Relaxed structures: PdP2O6

In PdP2O6, a fraction x of the O atoms was replaced by S. Every composition used one cell of 18 atoms with 12 of these sites, and the atoms and the lattice relaxed.

PdP2O6 (Pmna), relaxed in r2SCAN (our DFT code):
{"group": "Pmna", "cell": {"a": 12.495, "b": 4.583, "c": 4.272}, "sites": [["O", "4g", 0.25, 0.3524, 0.25], ["O", "8i", 0.1135, 0.2642, 0.8289], ["P", "4f", 0.1722, 0.5, 0], ["Pd", "2a", 0, 0, 0]]}

PdP2O6 (Pmna), relaxed in N12 (VASP):
{"group": "Pmna", "cell": {"a": 12.382, "b": 4.732, "c": 4.41}, "sites": [["O", "4g", 0.25, 0.3756, 0.25], ["O", "8i", 0.1135, 0.2634, 0.8545], ["P", "4f", 0.1721, 0.5, 0], ["Pd", "2a", 0, 0, 0]]}

PdP2O6 (Pmna), relaxed in r2SCANh (our DFT code):
{"group": "Pmna", "cell": {"a": 12.47, "b": 4.596, "c": 4.272}, "sites": [["O", "4g", 0.25, 0.3553, 0.25], ["O", "8i", 0.1134, 0.2644, 0.8326], ["P", "4f", 0.1722, 0.5, 0], ["Pd", "2a", 0, 0, 0]]}

PdP2O6 (Pmna), relaxed in vdW-DF2 (SIESTA):
{"group": "Pmna", "cell": {"a": 12.902, "b": 4.563, "c": 4.218}, "sites": [["O", "4g", 0.25, 0.3333, 0.25], ["O", "8i", 0.1134, 0.2648, 0.8078], ["P", "4f", 0.1713, 0.5, 0], ["Pd", "2a", 0, 0, 0]]}

Pd2P4SO11 (P2), relaxed in PBEsol (our DFT code):
{"group": "P2", "cell": {"a": 4.537, "b": 4.624, "c": 12.542, "beta": 91.41}, "sites": [["O", "1a", 0, 0.3683, 0], ["O", "1c", 0.5, 0.6463, 0], ["O", "1d", 0.5, 0.6505, 0.5], ["O", "2e", 0.1062, 0.7395, 0.1359], ["O", "2e", 0.1136, 0.7493, 0.3591], ["O", "2e", 0.4194, 0.2582, 0.1298], ["O", "2e", 0.4505, 0.2873, 0.3499], ["P", "2e", 0.2571, 0.5034, 0.0752], ["P", "2e", 0.2745, 0.5025, 0.4142], ["Pd", "2e", 0.2729, 0.0079, 0.2453], ["S", "1b", 0, 0.2389, 0.5]]}

Pd2P4SO11 (P2), relaxed in r2SCANh (our DFT code):
{"group": "P2", "cell": {"a": 4.48, "b": 4.646, "c": 12.6, "beta": 91.51}, "sites": [["O", "1a", 0, 0.3703, 0], ["O", "1c", 0.5, 0.641, 0], ["O", "1d", 0.5, 0.6474, 0.5], ["O", "2e", 0.1115, 0.7328, 0.1363], ["O", "2e", 0.1151, 0.7499, 0.36], ["O", "2e", 0.4174, 0.2573, 0.1288], ["O", "2e", 0.4448, 0.295, 0.3487], ["P", "2e", 0.258, 0.5007, 0.0748], ["P", "2e", 0.2739, 0.5054, 0.4143], ["Pd", "2e", 0.2729, 0.0077, 0.245], ["S", "1b", 0, 0.2436, 0.5]]}

Pd2P4SO11 (P2), relaxed in HSE06 (our DFT code):
{"group": "P2", "cell": {"a": 4.577, "b": 4.724, "c": 12.591, "beta": 91.63}, "sites": [["O", "1a", 0, 0.3802, 0], ["O", "1c", 0.5, 0.6321, 0], ["O", "1d", 0.5, 0.64, 0.5], ["O", "2e", 0.1235, 0.7347, 0.136], ["O", "2e", 0.1267, 0.7496, 0.36], ["O", "2e", 0.4053, 0.2576, 0.129], ["O", "2e", 0.4353, 0.2918, 0.3496], ["P", "2e", 0.258, 0.5014, 0.0745], ["P", "2e", 0.2746, 0.505, 0.4146], ["Pd", "2e", 0.2734, 0.0074, 0.2452], ["S", "1b", 0, 0.2526, 0.5]]}

Pd2P4S5O7 (P1), relaxed in PBEsol (our DFT code):
18
Lattice="13.0726 0.065 -0.1516 0.0205 5.0547 0.0339 -0.0543 0.0336 4.4188" pbc="T T T"
O 1.534 3.861 0.116
P 10.87 2.569 0.433
O 3.115 2.002 0.517
S 5.338 3.803 0.658
S 11.864 4.001 1.396
O 9.939 1.904 1.581
P 4.137 2.568 1.656
O 8.203 3.662 1.852
Pd 6.625 4.975 2.161
P 8.881 2.566 2.619
O 3.138 3.333 2.699
S 4.813 1.063 2.79
S 1.098 1.338 2.832
S 7.909 1.131 3.605
P 2.114 2.734 3.819
O 9.798 3.249 3.776
O 11.486 1.484 4.1
Pd 12.994 0.186 4.233

Pd2P4S5O7 (P1), relaxed in N12 (VASP):
18
Lattice="12.8475 0.3569 -0.4862 0.1318 5.2849 0.0756 -0.1645 0.0703 4.4727" pbc="T T T"
P 10.761 3.047 0.129
O 3.15 2.23 0.582
S 4.884 4.429 0.787
S 11.495 4.653 0.985
O 9.854 2.39 1.253
P 4.047 2.919 1.71
O 7.824 3.752 1.676
Pd 6.563 5.39 2.042
P 8.73 2.785 2.316
S 5.034 1.614 2.817
O 2.966 3.432 2.786
S 1.241 1.206 2.991
S 8.111 1.126 3.17
O 9.56 3.524 3.463
P 1.997 2.777 3.883
Pd 12.658 0.492 3.953
O 11.477 2.1 4.01
O 1.157 3.828 4.471

Pd2P4S5O7 (P1), relaxed in r2SCANh (our DFT code):
18
Lattice="13.0387 0.1273 -0.24 0.0438 5.1665 0.0514 -0.0838 0.0495 4.4233" pbc="T T T"
O 1.482 3.873 0.035
P 10.855 2.722 0.395
O 3.117 2.095 0.499
S 5.253 3.947 0.668
S 11.771 4.221 1.315
O 9.956 2.061 1.543
P 4.106 2.663 1.635
O 8.13 3.697 1.841
Pd 6.622 5.117 2.126
P 8.869 2.643 2.574
S 4.832 1.184 2.746
O 3.1 3.375 2.681
S 1.122 1.347 2.841
S 7.982 1.134 3.512
O 9.739 3.337 3.735
P 2.086 2.789 3.795
Pd 12.929 0.277 4.149
O 11.515 1.697 4.116

Pd2P4S5O7 (P1), relaxed in HSE06 (our DFT code):
18
Lattice="12.8887 0.4243 -0.5118 0.1579 5.3209 0.0736 -0.1729 0.0684 4.4877" pbc="T T T"
O 1.331 3.77 0.026
P 10.796 3.12 0.087
O 3.186 2.245 0.598
S 4.86 4.53 0.8
S 11.521 4.749 0.956
O 9.907 2.434 1.221
O 7.837 3.784 1.635
P 4.058 2.98 1.729
Pd 6.61 5.456 2.033
P 8.769 2.831 2.282
S 5.119 1.712 2.844
O 2.968 3.487 2.808
S 1.273 1.202 3.01
S 8.182 1.136 3.143
O 9.576 3.601 3.438
Pd 12.688 0.554 3.942
P 2.018 2.798 3.912
O 11.521 2.179 3.969

Pd2P4S5O7 (P1), relaxed in vdW-DF2 (SIESTA):
18
Lattice="13.6015 0.0838 -0.1471 0.0284 5.1791 0.0368 -0.0545 0.0365 4.4934" pbc="T T T"
O 1.662 4.011 0.133
O 3.216 2.017 0.506
P 11.303 2.646 0.468
S 5.623 3.756 0.636
S 12.328 4.102 1.481
O 10.351 1.927 1.642
P 4.296 2.596 1.67
O 8.603 3.781 1.874
Pd 6.913 5.094 2.192
P 9.255 2.659 2.685
O 3.287 3.457 2.724
S 4.922 1.01 2.823
S 1.124 1.458 2.839
S 8.226 1.216 3.715
P 2.206 2.851 3.873
O 10.201 3.389 3.873
O 11.918 1.55 4.164
Pd 13.519 0.235 4.321

Pd2P4S11O (P2), relaxed in PBEsol (our DFT code):
{"group": "P2", "cell": {"a": 5.094, "b": 5.104, "c": 14.435, "beta": 93.13}, "sites": [["O", "1c", 0.5, 0.5988, 0], ["P", "2e", 0.2352, 0.5444, 0.4173], ["P", "2e", 0.2965, 0.4627, 0.0718], ["Pd", "2e", 0.2657, 0.0071, 0.2452], ["S", "1a", 0, 0.2364, 0], ["S", "1b", 0, 0.3064, 0.5], ["S", "1d", 0.5, 0.7797, 0.5], ["S", "2e", 0.0001, 0.8116, 0.3519], ["S", "2e", 0.0762, 0.722, 0.1366], ["S", "2e", 0.4665, 0.2985, 0.3494], ["S", "2e", 0.4735, 0.1931, 0.8626]]}

Pd2P4S11O (P2), relaxed in r2SCANh (our DFT code):
{"group": "P2", "cell": {"a": 5.129, "b": 5.209, "c": 14.512, "beta": 93.19}, "sites": [["O", "1c", 0.5, 0.5916, 0], ["P", "2e", 0.2355, 0.5416, 0.4177], ["P", "2e", 0.2964, 0.4662, 0.0709], ["Pd", "2e", 0.2653, 0.0067, 0.2449], ["S", "1a", 0, 0.2483, 0], ["S", "1b", 0, 0.3141, 0.5], ["S", "1d", 0.5, 0.7679, 0.5], ["S", "2e", 0.0071, 0.8022, 0.3519], ["S", "2e", 0.0838, 0.7236, 0.1343], ["S", "2e", 0.4587, 0.2973, 0.3509], ["S", "2e", 0.4821, 0.2015, 0.8629]]}

Pd2P4S11O (P2), relaxed in HSE06 (our DFT code):
{"group": "P2", "cell": {"a": 5.209, "b": 5.28, "c": 14.56, "beta": 90.9}, "sites": [["O", "1a", 0, 0.376, 0], ["P", "2e", 0.2192, 0.495, 0.0698], ["P", "2e", 0.2447, 0.4972, 0.419], ["Pd", "2e", 0.2321, 0.9935, 0.2452], ["S", "1b", 0, 0.2737, 0.5], ["S", "1c", 0.5, 0.7088, 0], ["S", "1d", 0.5, 0.7166, 0.5], ["S", "2e", 0.0106, 0.7471, 0.1385], ["S", "2e", 0.0219, 0.7572, 0.3575], ["S", "2e", 0.4288, 0.2241, 0.1288], ["S", "2e", 0.4596, 0.2484, 0.3508]]}

PdP2S6 (Pmna), relaxed in PBEsol (our DFT code):
{"group": "Pmna", "cell": {"a": 14.77, "b": 5.072, "c": 5.265}, "sites": [["P", "4f", 0.1709, 0.5, 0], ["Pd", "2a", 0, 0, 0], ["S", "4g", 0.25, 0.2648, 0.25], ["S", "8i", 0.1067, 0.2403, 0.7742]]}

PdP2S6 (Pmna), relaxed in r2SCANh (our DFT code):
{"group": "Pmna", "cell": {"a": 14.829, "b": 5.182, "c": 5.313}, "sites": [["P", "4f", 0.1713, 0.5, 0], ["Pd", "2a", 0, 0, 0], ["S", "4g", 0.25, 0.2749, 0.25], ["S", "8i", 0.1075, 0.2445, 0.7818]]}

PdP2S6 (Pmna), relaxed in HSE06 (our DFT code):
{"group": "Pmna", "cell": {"a": 14.721, "b": 5.254, "c": 5.4}, "sites": [["P", "4f", 0.1719, 0.5, 0], ["Pd", "2a", 0, 0, 0], ["S", "4g", 0.25, 0.28, 0.25], ["S", "8i", 0.1083, 0.2437, 0.7881]]}

PdP2S6 (Pmna), relaxed in vdW-DF2 (SIESTA):
{"group": "Pmna", "cell": {"a": 15.74, "b": 5.212, "c": 5.33}, "sites": [["P", "4f", 0.1696, 0.5, 0], ["Pd", "2a", 0, 0, 0], ["S", "4g", 0.25, 0.2609, 0.25], ["S", "8i", 0.1059, 0.2475, 0.7655]]}
